Relaxed structures: Mn15RuN16

A second Ru atom was put on Mn sites at different distances from the first, in Ru-doped MnN. All runs used one cell of 32 atoms, in which the atoms and the lattice relaxed.

Mn15RuN16 (Im-3m), spin-polarized, not the ground state, relaxed in r2SCAN:
{"group": "Im-3m", "cell": {"a": 8.427}, "sites": [["Mn", "6b", 0, 0, 0.5], ["Mn", "24h", 0, 0.2491, 0.2491], ["N", "8c", 0.25, 0.25, 0.25], ["N", "12d", 0, 0.25, 0.5], ["N", "12e", 0, 0, 0.2556], ["Ru", "2a", 0, 0, 0]]}

Mn15RuN16 (Im-3m), spin-polarized, not the ground state, relaxed in PBEsol:
{"group": "Im-3m", "cell": {"a": 8.122}, "sites": [["Mn", "6b", 0, 0, 0.5], ["Mn", "24h", 0, 0.2514, 0.2514], ["N", "8c", 0.25, 0.25, 0.25], ["N", "12d", 0, 0.25, 0.5], ["N", "12e", 0, 0, 0.257], ["Ru", "2a", 0, 0, 0]]}

Mn7RuN8 (Fmmm), close pair, spin-polarized, not the ground state, relaxed in r2SCAN:
{"group": "Fmmm", "cell": {"a": 8.394, "b": 11.927, "c": 11.936}, "sites": [["Mn", "8i", 0, 0, 0.127], ["Mn", "16k", 0.25, 0.1243, 0.25], ["Mn", "16m", 0, 0.2498, 0.3751], ["Mn", "16o", 0.2474, 0.1235, 0.5], ["N", "8h", 0, 0.1256, 0], ["N", "8h", 0, 0.1282, 0.5], ["N", "16j", 0.25, 0.25, 0.1247], ["N", "16m", 0, 0.1295, 0.2474], ["N", "16n", 0.2434, 0, 0.1255], ["Ru", "8i", 0, 0, 0.3697]]}

Mn7RuN8 (Fmmm), close pair, spin-polarized, not the ground state, relaxed in PBEsol:
{"group": "Fmmm", "cell": {"a": 8.162, "b": 11.532, "c": 11.543}, "sites": [["Mn", "8h", 0, 0.1263, 0], ["Mn", "16j", 0.25, 0.25, 0.1267], ["Mn", "16m", 0, 0.1229, 0.2499], ["Mn", "16n", 0.2461, 0, 0.1258], ["N", "8i", 0, 0, 0.1237], ["N", "8i", 0, 0, 0.3716], ["N", "16k", 0.25, 0.1251, 0.25], ["N", "16m", 0, 0.2461, 0.1311], ["N", "16o", 0.2432, 0.1243, 0], ["Ru", "8h", 0, 0.1319, 0.5]]}

Mn7RuN8 (P4/mmm), far pair, spin-polarized, not the ground state, relaxed in r2SCAN:
{"group": "P4/mmm", "cell": {"a": 5.946, "c": 4.228}, "sites": [["Mn", "1c", 0.5, 0.5, 0], ["Mn", "2f", 0, 0.5, 0], ["Mn", "4k", 0.2483, 0.2483, 0.5], ["N", "1b", 0, 0, 0.5], ["N", "1d", 0.5, 0.5, 0.5], ["N", "2e", 0, 0.5, 0.5], ["N", "4j", 0.2551, 0.2551, 0], ["Ru", "1a", 0, 0, 0]]}

Mn7RuN8 (P4/mmm), far pair, spin-polarized, not the ground state, relaxed in PBEsol:
{"group": "P4/mmm", "cell": {"a": 5.765, "c": 4.098}, "sites": [["Mn", "1c", 0.5, 0.5, 0], ["Mn", "2f", 0, 0.5, 0], ["Mn", "4k", 0.2519, 0.2519, 0.5], ["N", "1b", 0, 0, 0.5], ["N", "1d", 0.5, 0.5, 0.5], ["N", "2e", 0, 0.5, 0.5], ["N", "4j", 0.2567, 0.2567, 0], ["Ru", "1a", 0, 0, 0]]}
